NiInF5 (Cmcm)

The starting structure is that of MnAlF5 (Cmcm), with Mn replaced by Ni, and Al replaced by In.

Method
VASP relaxed the atoms and the lattice in PBE+U, with PBE PAW potentials (F, Ni_pv, In_d), a 520 eV cutoff, Gaussian smearing of 0.05 eV, U = 6.2 eV on Ni d and 5×3×2 k-points along the computed cell's own vectors. r2SCAN was run once at that geometry, with no U, from the same starting spins. The spins are collinear and spin–orbit coupling is left out, so no moment has an orbital part. An atom's moment is the part within a sphere round it, so the atoms' moments needn't add up to the cell's. In a test, such moments on V to Ni lay typically 0.2 to 0.4 μB from measured ordered moments. In a test, a search of spin orders like the one below ended with antiparallel spins for three in four known antiferromagnets, and with parallel ones for seven in eight ferromagnets.

Computing times, on virtual CPUs of a shared server
Method | k-points | Work | Runs | Total CPU time
PBE+U (VASP) | 5×3×2 | 1 cell of 28 atoms, relaxed | 9 | 16 h
r2SCAN (VASP) | 5×3×2 | 1 cell of 28 atoms, fixed geometry | 1 | 2.9 h
A total includes any relaxation, mostly from another method's geometry, and further runs for band edges, spin states, other properties or references, whose cells and meshes can differ.

A machine-learned potential finds that the relaxed structure, once disturbed, distorts and gains about 64 meV per atom or more. The PBE+U formation energy is against the pure elements, each relaxed by the same method but with no U on Ni. It includes the fitted corrections of Wang et al. (2021) that the Materials Project uses: −0.462 eV for each F and −2.541 eV for each Ni. In a test on known compounds, such values lay typically 0.05 eV per atom from measured enthalpies, and over 0.18 in one case of ten. It doesn't show whether the crystal is stable against other compounds.

Structure
The crystal is orthorhombic (Cmcm). Its 28-atom cell in POSCAR format:
NiInF5
1.0
1.9447 -5.2131 0
7.779 0 0
0 0 10.266
F Ni In
20 4 4
Direct
0.303 0.1743 0.75
0.697 0.3257 0.25
0.8546 0.0363 0.0928
0.1454 0.4637 0.9072
0.2967 0.1758 0.3892
0.7033 0.3242 0.6108
0.7033 0.3242 0.8892
0.2967 0.1758 0.1108
0.8546 0.0363 0.4072
0.1454 0.4637 0.5928
0.303 0.6743 0.75
0.697 0.8257 0.25
0.8546 0.5363 0.0928
0.1454 0.9637 0.9072
0.2967 0.6758 0.3892
0.7033 0.8242 0.6108
0.7033 0.8242 0.8892
0.2967 0.6758 0.1108
0.8546 0.5363 0.4072
0.1454 0.9637 0.5928
0 0.25 0
0 0.25 0.5
0 0.75 0
0 0.75 0.5
0.415 0.3963 0.75
0.585 0.1037 0.25
0.415 0.8963 0.75
0.585 0.6037 0.25

Spin moments in μB, in the same order of atoms:
PBE+U: 0.00 0.00 0.00 0.00 −0.01 −0.01 0.01 0.01 0.00 0.00 0.00 0.00 0.00 0.00 0.01 0.01 −0.01 −0.01 0.00 0.00 1.86 −1.86 −1.86 1.86 0.00 0.00 0.00 0.00
r2SCAN: 0.00 0.00 0.00 0.00 −0.02 −0.02 0.02 0.02 0.00 0.00 0.00 0.00 0.00 0.00 0.02 0.02 −0.02 −0.02 0.00 0.00 1.79 −1.79 −1.79 1.79 0.00 0.00 0.00 0.00

Results
Net spin moment of the 28-atom cell: PBE+U gives 0.00 μB, r2SCAN gives 0.00 μB
Formation energy: PBE+U gives −2.491 eV/atom
Volume: PBE+U gives 14.87 Å³ per atom

In PBE+U the state given has antiparallel spins that cancel, and a gap at the computed k-points. Its spins started with sizes of 3 μB on Ni. The cell was doubled to hold this order. The crystal was first relaxed from a start with parallel spins, and two other patterns of signs were then tried at that geometry. The lower lay 4 meV per atom of Ni below the first state, so it was relaxed in its turn and is the one given. The first had parallel spins, with a net moment of 8.00 μB for this cell. So small a difference leaves the true order open. The relaxation kept the symmetry of the atoms and their starting spins. Any distortions of under 0.02 Å were then averaged out.